Relaxed structures: GeSi2N4

In GeSi2N4, every Ge atom was replaced by Zr or Hf. Each began in the structure of GeSi2N4, and the atoms and the lattice relaxed within its symmetry.

ZrSi2N4 (Pm), unstable to distortion according to a learned potential, relaxed in PBEsol (VASP):
{"group": "Pm", "cell": {"a": 7.838, "b": 3.059, "c": 7.903, "beta": 114.51}, "sites": [["N", "1a", 0.0546, 0, 0.3797], ["N", "1a", 0.3043, 0, 0.9832], ["N", "1a", 0.6298, 0, 0.6688], ["N", "1a", 0.6373, 0, 0.3081], ["N", "1b", 0.0073, 0.5, 0.7137], ["N", "1b", 0.3206, 0.5, 0.3011], ["N", "1b", 0.331, 0.5, 0.6773], ["N", "1b", 0.6901, 0.5, 0.9777], ["Si", "1a", 0.3963, 0, 0.2309], ["Si", "1b", 0.1892, 0.5, 0.4377], ["Si", "1b", 0.2458, 0.5, 0.85], ["Si", "1b", 0.5701, 0.5, 0.7387], ["Zr", "1a", 0.7805, 0, 0.1505], ["Zr", "1a", 0.8432, 0, 0.5825]]}

HfSi2N4 (Pm), held on the lattice of GeSi2N4, relaxed in PBEsol (VASP):
{"group": "Pm", "cell": {"a": 7.74, "b": 2.966, "c": 7.768, "beta": 119.67}, "sites": [["Hf", "1a", 0.1472, 0, 0.7399], ["Hf", "1a", 0.6116, 0, 0.8537], ["N", "1a", 0.3337, 0, 0.6382], ["N", "1a", 0.3655, 0, 0.0331], ["N", "1a", 0.6542, 0, 0.6203], ["N", "1a", 0.99, 0, 0.3589], ["N", "1b", 0.2782, 0.5, 0.2943], ["N", "1b", 0.6639, 0.5, 0.327], ["N", "1b", 0.7528, 0.5, 0.0274], ["N", "1b", 0.9755, 0.5, 0.7059], ["Si", "1a", 0.2353, 0, 0.3916], ["Si", "1b", 0.4135, 0.5, 0.1666], ["Si", "1b", 0.7268, 0.5, 0.569], ["Si", "1b", 0.8518, 0.5, 0.2742]]}
